Crystal record: Ti2PbCN2 (P3m1)

Ti2PbCN2 was modelled from Ti2SnCN2 (P3m1; itself made from TiN by substitution) by replacing Sn by Pb.

VASP relaxed the cell in PBEsol, with PBE PAW potentials (C, N, Ti_sv, Pb_d), a 520 eV cutoff, Gaussian smearing of 0.1 eV. That geometry also served for r2SCAN (VASP). A copy was also relaxed with the machine-learned potential MACE-MPA-0.

Computing times, on virtual CPUs of a shared server
Method | k-points | One run
PBEsol (VASP) | 14×14×5 | 2.5 min on 1 CPU
r2SCAN (VASP) | 14×14×5 | 5.7 min on 2 CPUs
MACE-MPA-0 | n/a | under 1 s on 1 CPU
One run is the wall time to compute the 6-atom cell from scratch, at fixed geometry with those k-points, plus any analysis of its bands, orbitals and charges, which differs between methods.

Spin-orbit coupling is left out of the properties listed below, though the crystal holds Pb. The formation energy's elemental references include diamond-cubic C.

The crystal is trigonal, P3m1 (No. 156), with a = 3.123 Å, c = 8.640 Å. Its sites are C 1c (2/3, 1/3, 0.892); N 1b (1/3, 2/3, 0.160), 1a (0, 0, 0.413); Ti 1a (0, 0, 0.020), 1c (2/3, 1/3, 0.315); Pb 1b (1/3, 2/3, 0.700). Pb has 3 C at 2.45 Å.

Property | PBEsol | MACE-MPA-0 | r2SCAN
Band gap (eV) | 0.00 | n/a | 0.14
Formation energy (eV/atom) | −0.635 | −0.599 | n/a
Volume per atom (Å³) | 12.16 | 13.04 | n/a
Bulk modulus (GPa) | n/a | 118 | n/a

It has no band gap in PBEsol.

At 0 K, MACE-MPA-0 finds no imaginary vibration in a supercell of 24 atoms.